Relaxed structures: CsI

One point defect at a time was put into CsI: I vacancy; Cu interstitial. The perfect cell has 32 atoms. Its lattice was held, and the atoms relaxed.

A neutral I vacancy in CsI (Pm-3m), 32-atom cell, spin-polarized, relaxed in PBE (VASP):
{"group": "Fm-3m", "cell": {"a": 18.681}, "sites": [["Cs", "32f", 0.1251, 0.1251, 0.3749], ["Cs", "32f", 0.1254, 0.1254, 0.1254], ["I", "4b", 0, 0, 0.5], ["I", "8c", 0.25, 0.25, 0.25], ["I", "24d", 0, 0.25, 0.25], ["I", "24e", 0, 0, 0.2482]]}

A neutral Cu interstitial in CsI (Pm-3m), 32-atom cell, spin-polarized, relaxed in PBE (VASP):
{"group": "Fmm2", "cell": {"a": 18.681, "b": 18.681, "c": 18.681}, "sites": [["Cs", "8d", 0.1226, 0, 0.3737], ["Cs", "8d", 0.1245, 0, 0.6208], ["Cs", "8d", 0.1274, 0, 0.1249], ["Cs", "8d", 0.138, 0, 0.8604], ["Cs", "16e", 0.1249, 0.2495, 0.3748], ["Cs", "16e", 0.1266, 0.2461, 0.6268], ["Cu", "4a", 0, 0, 0.974], ["I", "8c", 0, 0.1233, 0.4991], ["I", "8c", 0, 0.1251, 0.2512], ["I", "8c", 0, 0.1252, 0.7493], ["I", "8c", 0, 0.1384, 0.0107], ["I", "16e", 0.2469, 0.1266, 0.2467], ["I", "16e", 0.2499, 0.1249, 0.4975]]}
